Relaxed structures: Rb2Se

Films of Rb2Se with (110) faces were cut to different thicknesses. Each has the bulk's composition, and bare surfaces. The in-plane lattice was held at the bulk's, and all atoms relaxed.

Rb2Se (Fm-3m), relaxed in r2SCAN+D3(BJ)-ATM:
{"group": "Fm-3m", "cell": {"a": 7.993}, "sites": [["Rb", "8c", 0.25, 0.25, 0.25], ["Se", "4a", 0, 0, 0]]}

The (110) surface of Rb2Se (Fm-3m), 5.7 Å film, relaxed in r2SCAN:
6
Lattice="5.6915 0 0 0 8.049 0 0 0 15.8711" pbc="T T F"
Rb 0 2.174 6.466
Rb 0 5.875 6.466
Se 2.846 4.024 6.857
Se 0 0 9.014
Rb 2.846 1.85 9.405
Rb 2.846 6.199 9.405

The (110) surface of Rb2Se (Fm-3m), 5.7 Å film, relaxed in PBE:
6
Lattice="5.7397 0 0 0 8.1172 0 0 0 15.8711" pbc="T T F"
Rb 0 2.191 6.469
Rb 0 5.926 6.469
Se 2.87 4.059 6.856
Se 0 0 9.015
Rb 2.87 1.867 9.402
Rb 2.87 6.25 9.402

The (110) surface of Rb2Se (Fm-3m), 5.7 Å film, relaxed in r2SCAN+D3(BJ)-ATM:
6
Lattice="5.6518 0 0 0 7.9928 0 0 0 15.8711" pbc="T T F"
Rb 0 2.144 6.455
Rb 0 5.849 6.455
Se 2.826 3.996 6.846
Se 0 0 9.025
Rb 2.826 1.852 9.416
Rb 2.826 6.141 9.416

The (110) surface of Rb2Se (Fm-3m), 11.5 Å film, relaxed in r2SCAN:
12
Lattice="5.6915 0 0 0 8.049 0 0 0 21.6133" pbc="T T F"
Rb 0 2.147 6.542
Rb 0 5.902 6.542
Se 2.846 4.024 6.758
Se 0 0 9.246
Rb 2.846 1.991 9.461
Rb 2.846 6.058 9.461
Rb 0 2.034 12.153
Rb 0 6.015 12.153
Se 2.846 4.024 12.367
Se 0 0 14.855
Rb 2.846 1.878 15.071
Rb 2.846 6.171 15.071

The (110) surface of Rb2Se (Fm-3m), 11.5 Å film, relaxed in PBE:
12
Lattice="5.7397 0 0 0 8.1172 0 0 0 21.6133" pbc="T T F"
Rb 0 2.166 6.512
Rb 0 5.951 6.512
Se 2.87 4.059 6.72
Se 0 0 9.23
Rb 2.87 2.01 9.433
Rb 2.87 6.107 9.433
Rb 0 2.048 12.18
Rb 0 6.069 12.18
Se 2.87 4.059 12.384
Se 0 0 14.894
Rb 2.87 1.892 15.101
Rb 2.87 6.225 15.101

The (110) surface of Rb2Se (Fm-3m), 11.5 Å film, relaxed in r2SCAN+D3(BJ)-ATM:
12
Lattice="5.6518 0 0 0 7.9928 0 0 0 21.6133" pbc="T T F"
Rb 0 2.119 6.545
Rb 0 5.873 6.545
Se 2.826 3.996 6.764
Se 0 0 9.254
Rb 2.826 1.981 9.47
Rb 2.826 6.012 9.47
Rb 0 2.015 12.144
Rb 0 5.978 12.144
Se 2.826 3.996 12.359
Se 0 0 14.849
Rb 2.826 1.877 15.068
Rb 2.826 6.116 15.068

The (110) surface of Rb2Se (Fm-3m), 17.2 Å film, relaxed in r2SCAN:
18
Lattice="5.6915 0 0 0 8.049 0 0 0 27.3554" pbc="T T F"
Rb 0 2.145 6.573
Rb 0 5.904 6.573
Se 2.846 4.024 6.758
Se 0 0 9.306
Rb 2.846 1.994 9.467
Rb 2.846 6.055 9.467
Rb 0 2.014 12.223
Rb 0 6.035 12.223
Se 2.846 4.024 12.316
Se 0 0 15.04
Rb 2.846 2.011 15.132
Rb 2.846 6.038 15.132
Rb 0 2.031 17.889
Rb 0 6.018 17.889
Se 2.846 4.024 18.049
Se 0 0 20.598
Rb 2.846 1.88 20.782
Rb 2.846 6.169 20.782

The (110) surface of Rb2Se (Fm-3m), 17.2 Å film, relaxed in PBE:
18
Lattice="5.7397 0 0 0 8.1172 0 0 0 27.3554" pbc="T T F"
Rb 0 2.165 6.515
Rb 0 5.952 6.515
Se 2.87 4.059 6.694
Se 0 0 9.263
Rb 2.87 2.014 9.416
Rb 2.87 6.103 9.416
Rb 0 2.031 12.216
Rb 0 6.086 12.216
Se 2.87 4.059 12.3
Se 0 0 15.055
Rb 2.87 2.028 15.139
Rb 2.87 6.09 15.139
Rb 0 2.045 17.939
Rb 0 6.072 17.939
Se 2.87 4.059 18.092
Se 0 0 20.661
Rb 2.87 1.894 20.84
Rb 2.87 6.223 20.84

The (110) surface of Rb2Se (Fm-3m), 17.2 Å film, relaxed in r2SCAN+D3(BJ)-ATM:
18
Lattice="5.6518 0 0 0 7.9928 0 0 0 27.3554" pbc="T T F"
Rb 0 2.117 6.594
Rb 0 5.876 6.594
Se 2.826 3.996 6.782
Se 0 0 9.331
Rb 2.826 1.983 9.492
Rb 2.826 6.01 9.492
Rb 0 1.998 12.229
Rb 0 5.995 12.229
Se 2.826 3.996 12.324
Se 0 0 15.031
Rb 2.826 1.998 15.126
Rb 2.826 5.995 15.126
Rb 0 2.013 17.864
Rb 0 5.98 17.864
Se 2.826 3.996 18.024
Se 0 0 20.574
Rb 2.826 1.879 20.761
Rb 2.826 6.113 20.761

The (110) surface of Rb2Se (Fm-3m), 23.0 Å film, relaxed in r2SCAN:
24
Lattice="5.6915 0 0 0 8.049 0 0 0 33.0976" pbc="T T F"
Rb 0 2.142 6.555
Rb 0 5.907 6.555
Se 2.846 4.024 6.733
Se 0 0 9.3
Rb 2.846 1.998 9.449
Rb 2.846 6.051 9.449
Rb 0 2.006 12.231
Rb 0 6.043 12.231
Se 2.846 4.024 12.298
Se 0 0 15.09
Rb 2.846 2.018 15.132
Rb 2.846 6.031 15.132
Rb 0 2.006 17.966
Se 2.846 4.024 18.008
Rb 0 6.043 17.966
Se 0 0 20.799
Rb 2.846 2.019 20.867
Rb 2.846 6.03 20.867
Rb 0 2.026 23.649
Rb 0 6.023 23.649
Se 2.846 4.024 23.798
Se 0 0 26.364
Rb 2.846 1.882 26.543
Rb 2.846 6.167 26.543

The (110) surface of Rb2Se (Fm-3m), 23.0 Å film, relaxed in PBE:
24
Lattice="5.7397 0 0 0 8.1172 0 0 0 33.0976" pbc="T T F"
Rb 0 2.165 6.506
Rb 0 5.953 6.506
Se 2.87 4.059 6.679
Se 0 0 9.261
Rb 2.87 2.015 9.404
Rb 2.87 6.102 9.404
Rb 0 2.029 12.218
Rb 0 6.088 12.218
Se 2.87 4.059 12.279
Se 0 0 15.086
Rb 2.87 2.03 15.123
Rb 2.87 6.087 15.123
Rb 0 2.029 17.975
Se 2.87 4.059 18.012
Rb 0 6.088 17.975
Se 0 0 20.818
Rb 2.87 2.029 20.879
Rb 2.87 6.088 20.879
Rb 0 2.044 23.693
Rb 0 6.073 23.693
Se 2.87 4.059 23.836
Se 0 0 26.418
Rb 2.87 1.894 26.591
Rb 2.87 6.223 26.591

The (110) surface of Rb2Se (Fm-3m), 23.0 Å film, relaxed in r2SCAN+D3(BJ)-ATM:
24
Lattice="5.6518 0 0 0 7.9928 0 0 0 33.0976" pbc="T T F"
Rb 0 2.114 6.616
Rb 0 5.879 6.616
Se 2.826 3.996 6.798
Se 0 0 9.362
Rb 2.826 1.986 9.512
Rb 2.826 6.006 9.512
Rb 0 1.991 12.267
Se 2.826 3.996 12.338
Rb 0 6.002 12.267
Se 0 0 15.101
Rb 2.826 2.003 15.147
Rb 2.826 5.99 15.147
Rb 0 1.993 17.95
Se 2.826 3.996 17.996
Rb 0 6 17.95
Se 0 0 20.759
Rb 2.826 2.005 20.83
Rb 2.826 5.988 20.83
Rb 0 2.01 23.585
Rb 0 5.983 23.585
Se 2.826 3.996 23.735
Se 0 0 26.3
Rb 2.826 1.883 26.482
Rb 2.826 6.11 26.482
